Relaxed structures: ScInN2

Films of ScInN2 with (100) faces were cut to different thicknesses. Each has the bulk's composition, and bare surfaces. Indices refer to the conventional cell of the ordered crystal (C2/m). On the cubic axes of the simpler crystal in which Sc and In aren't told apart, (100) is of the type {110}. The in-plane lattice was held at the bulk's, and all atoms relaxed.

The (100) surface of ScInN2 (C2/m), 4.8 Å film, relaxed in PBEsol (Quantum ESPRESSO):
12
Lattice="9.1126 0 0 0 3.2314 0 0 0 16.233" pbc="T T F"
In 9.046 0 6.518
N 2.054 0 6.603
Sc 4.827 0 6.555
N 6.87 0 6.582
N 4.71 1.616 7.799
In 2.302 1.616 8.116
Sc 6.858 1.616 8.116
N 9.006 1.616 8.434
N 2.55 0 9.63
In 4.671 0 9.715
N 6.847 0 9.651
Sc 8.89 0 9.678
